Relaxed structures: Cu2CdSiTe4

Biaxial strain was applied to Cu2CdSiTe4 in the (110) plane. Positive strain is tensile. The atoms and the rest of the lattice relaxed, so that the only stress is the imposed one.

Cu2CdSiTe4 (I-42m), relaxed in HISS+SOC (our DFT code):
{"group": "I-42m", "cell": {"a": 6.136, "c": 11.889}, "sites": [["Cd", "2a", 0, 0, 0], ["Cu", "4d", 0, 0.5, 0.25], ["Si", "2b", 0, 0, 0.5], ["Te", "8i", 0.2282, 0.2282, 0.3683]]}

Cu2CdSiTe4 (I-42m), +1% biaxial strain in the (110) plane, relaxed in r2SCAN (our DFT code):
{"group": "Fmm2", "cell": {"a": 8.629, "b": 8.78, "c": 11.976}, "sites": [["Cd", "4a", 0, 0, 0.0011], ["Cu", "8b", 0.25, 0.25, 0.251], ["Si", "4a", 0, 0, 0.5002], ["Te", "8c", 0, 0.229, 0.6334], ["Te", "8d", 0.2299, 0, 0.3649]]}

Cu2CdSiTe4 (I-42m), +1% biaxial strain in the (110) plane, relaxed in PBEsol (our DFT code):
{"group": "Fmm2", "cell": {"a": 8.545, "b": 8.699, "c": 11.882}, "sites": [["Cd", "4a", 0, 0, 0.999], ["Cu", "8b", 0.25, 0.25, 0.2488], ["Si", "4a", 0, 0, 0.4997], ["Te", "8c", 0, 0.2307, 0.3653], ["Te", "8d", 0.2314, 0, 0.6365]]}

Cu2CdSiTe4 (I-42m), +1% biaxial strain in the (110) plane, relaxed in r2SCAN+D3(BJ)-ATM (our DFT code):
{"group": "Fmm2", "cell": {"a": 8.587, "b": 8.739, "c": 11.915}, "sites": [["Cd", "4a", 0, 0, 0.0012], ["Cu", "8b", 0.25, 0.25, 0.2511], ["Si", "4a", 0, 0, 0.5001], ["Te", "8c", 0, 0.2292, 0.6335], ["Te", "8d", 0.2302, 0, 0.3647]]}

Cu2CdSiTe4 (I-42m), +1% biaxial strain in the (110) plane, relaxed in HSE06 (our DFT code):
{"group": "Fmm2", "cell": {"a": 8.655, "b": 8.804, "c": 12.025}, "sites": [["Cd", "4a", 0, 0, 0.001], ["Cu", "8b", 0.25, 0.25, 0.2511], ["Si", "4a", 0, 0, 0.5001], ["Te", "8c", 0, 0.2275, 0.6313], ["Te", "8d", 0.2285, 0, 0.3671]]}

Cu2CdSiTe4 (I-42m), +1% biaxial strain in the (110) plane, relaxed in HISS+SOC (our DFT code):
{"group": "Fmm2", "cell": {"a": 8.619, "b": 8.766, "c": 12.004}, "sites": [["Cd", "4a", 0, 0, 0.001], ["Cu", "8b", 0.25, 0.25, 0.2511], ["Si", "4a", 0, 0, 0.5001], ["Te", "8c", 0, 0.2275, 0.6305], ["Te", "8d", 0.2286, 0, 0.3679]]}

Cu2CdSiTe4 (I-42m), +2% biaxial strain in the (110) plane, relaxed in r2SCAN (our DFT code):
{"group": "Fmm2", "cell": {"a": 8.57, "b": 8.867, "c": 12.094}, "sites": [["Cd", "4a", 0, 0, 0.0021], ["Cu", "8b", 0.25, 0.25, 0.2519], ["Si", "4a", 0, 0, 0.5003], ["Te", "8c", 0, 0.2284, 0.6324], ["Te", "8d", 0.2303, 0, 0.3645]]}

Cu2CdSiTe4 (I-42m), +2% biaxial strain in the (110) plane, relaxed in PBEsol (our DFT code):
{"group": "Fmm2", "cell": {"a": 8.482, "b": 8.785, "c": 11.999}, "sites": [["Cd", "4a", 0, 0, 0.002], ["Cu", "8b", 0.25, 0.25, 0.2522], ["Si", "4a", 0, 0, 0.5004], ["Te", "8c", 0, 0.2302, 0.6337], ["Te", "8d", 0.2317, 0, 0.363]]}

Cu2CdSiTe4 (I-42m), +2% biaxial strain in the (110) plane, relaxed in r2SCAN+D3(BJ)-ATM (our DFT code):
{"group": "Fmm2", "cell": {"a": 8.526, "b": 8.825, "c": 12.033}, "sites": [["Cd", "4a", 0, 0, 0.0023], ["Cu", "8b", 0.25, 0.25, 0.2521], ["Si", "4a", 0, 0, 0.5002], ["Te", "8c", 0, 0.2287, 0.6324], ["Te", "8d", 0.2306, 0, 0.3642]]}

Cu2CdSiTe4 (I-42m), +2% biaxial strain in the (110) plane, relaxed in HSE06 (our DFT code):
{"group": "Fmm2", "cell": {"a": 8.599, "b": 8.891, "c": 12.144}, "sites": [["Cd", "4a", 0, 0, 0.9982], ["Cu", "8b", 0.25, 0.25, 0.248], ["Si", "4a", 0, 0, 0.4997], ["Te", "8c", 0, 0.2269, 0.3699], ["Te", "8d", 0.2287, 0, 0.6332]]}

Cu2CdSiTe4 (I-42m), +2% biaxial strain in the (110) plane, relaxed in HISS+SOC (our DFT code):
{"group": "Fmm2", "cell": {"a": 8.564, "b": 8.853, "c": 12.123}, "sites": [["Cd", "4a", 0, 0, 0.0018], ["Cu", "8b", 0.25, 0.25, 0.252], ["Si", "4a", 0, 0, 0.5003], ["Te", "8c", 0, 0.2269, 0.6293], ["Te", "8d", 0.2289, 0, 0.3677]]}

Cu2CdSiTe4 (I-42m), +3% biaxial strain in the (110) plane, relaxed in r2SCAN (our DFT code):
{"group": "Fmm2", "cell": {"a": 8.515, "b": 8.954, "c": 12.213}, "sites": [["Cd", "4a", 0, 0, 0.997], ["Cu", "8b", 0.25, 0.25, 0.2473], ["Si", "4a", 0, 0, 0.4996], ["Te", "8c", 0, 0.2279, 0.3686], ["Te", "8d", 0.2306, 0, 0.6358]]}

Cu2CdSiTe4 (I-42m), +3% biaxial strain in the (110) plane, relaxed in PBEsol (our DFT code):
{"group": "Fmm2", "cell": {"a": 8.423, "b": 8.871, "c": 12.117}, "sites": [["Cd", "4a", 0, 0, 0.0029], ["Cu", "8b", 0.25, 0.25, 0.2531], ["Si", "4a", 0, 0, 0.5005], ["Te", "8c", 0, 0.2298, 0.6327], ["Te", "8d", 0.2321, 0, 0.3625]]}

Cu2CdSiTe4 (I-42m), +3% biaxial strain in the (110) plane, relaxed in r2SCAN+D3(BJ)-ATM (our DFT code):
{"group": "Fmm2", "cell": {"a": 8.469, "b": 8.912, "c": 12.151}, "sites": [["Cd", "4a", 0, 0, 0.0033], ["Cu", "8b", 0.25, 0.25, 0.2529], ["Si", "4a", 0, 0, 0.5003], ["Te", "8c", 0, 0.2281, 0.6314], ["Te", "8d", 0.231, 0, 0.3639]]}

Cu2CdSiTe4 (I-42m), +3% biaxial strain in the (110) plane, relaxed in HSE06 (our DFT code):
{"group": "Fmm2", "cell": {"a": 8.546, "b": 8.978, "c": 12.264}, "sites": [["Cd", "4a", 0, 0, 0.9975], ["Cu", "8b", 0.25, 0.25, 0.2472], ["Si", "4a", 0, 0, 0.4995], ["Te", "8c", 0, 0.2262, 0.371], ["Te", "8d", 0.229, 0, 0.6333]]}

Cu2CdSiTe4 (I-42m), +3% biaxial strain in the (110) plane, relaxed in HISS+SOC (our DFT code):
{"group": "Fmm2", "cell": {"a": 8.512, "b": 8.94, "c": 12.242}, "sites": [["Cd", "4a", 0, 0, 0.9975], ["Cu", "8b", 0.25, 0.25, 0.2472], ["Si", "4a", 0, 0, 0.4996], ["Te", "8c", 0, 0.2262, 0.3719], ["Te", "8d", 0.2292, 0, 0.6324]]}

Cu2CdSiTe4 (I-42m), +3% biaxial strain in the (110) plane, relaxed in LDA (CP2K):
{"group": "Fmm2", "cell": {"a": 8.383, "b": 8.828, "c": 12.116}, "sites": [["Cd", "4a", 0, 0, 0.9971], ["Cu", "8b", 0.25, 0.25, 0.2469], ["Si", "4a", 0, 0, 0.4996], ["Te", "8c", 0, 0.2301, 0.3675], ["Te", "8d", 0.2324, 0, 0.6372]]}

Cu2CdSiTe4 (I-42m), +3% biaxial strain in the (110) plane, other dimensions held, relaxed in r2SCAN (our DFT code):
{"group": "Fmm2", "cell": {"a": 8.693, "b": 8.954, "c": 12.213}, "sites": [["Cd", "4a", 0, 0, 0.9985], ["Cu", "8b", 0.25, 0.25, 0.2486], ["Si", "4a", 0, 0, 0.4996], ["Te", "8c", 0, 0.228, 0.3676], ["Te", "8d", 0.2294, 0, 0.6347]]}

Cu2CdSiTe4 (I-42m), +3% biaxial strain in the (110) plane, other dimensions held, relaxed in PBEsol (our DFT code):
{"group": "Fmm2", "cell": {"a": 8.613, "b": 8.871, "c": 12.117}, "sites": [["Cd", "4a", 0, 0, 0.0014], ["Cu", "8b", 0.25, 0.25, 0.2516], ["Si", "4a", 0, 0, 0.5005], ["Te", "8c", 0, 0.2299, 0.6339], ["Te", "8d", 0.231, 0, 0.3636]]}

Cu2CdSiTe4 (I-42m), +3% biaxial strain in the (110) plane, other dimensions held, relaxed in r2SCAN+D3(BJ)-ATM (our DFT code):
{"group": "Fmm2", "cell": {"a": 8.652, "b": 8.912, "c": 12.151}, "sites": [["Cd", "4a", 0, 0, 0.0016], ["Cu", "8b", 0.25, 0.25, 0.2515], ["Si", "4a", 0, 0, 0.5003], ["Te", "8c", 0, 0.2283, 0.6325], ["Te", "8d", 0.2298, 0, 0.365]]}

Cu2CdSiTe4 (I-42m), +3% biaxial strain in the (110) plane, other dimensions held, relaxed in HSE06 (our DFT code):
{"group": "Fmm2", "cell": {"a": 8.716, "b": 8.978, "c": 12.264}, "sites": [["Cd", "4a", 0, 0, 0.9989], ["Cu", "8b", 0.25, 0.25, 0.2485], ["Si", "4a", 0, 0, 0.4995], ["Te", "8c", 0, 0.2263, 0.3701], ["Te", "8d", 0.2278, 0, 0.6322]]}

Cu2CdSiTe4 (I-42m), +3% biaxial strain in the (110) plane, other dimensions held, relaxed in HISS+SOC (our DFT code):
{"group": "Fmm2", "cell": {"a": 8.679, "b": 8.94, "c": 12.242}, "sites": [["Cd", "4a", 0, 0, 0.9988], ["Cu", "8b", 0.25, 0.25, 0.2485], ["Si", "4a", 0, 0, 0.4995], ["Te", "8c", 0, 0.2264, 0.3711], ["Te", "8d", 0.2279, 0, 0.6312]]}
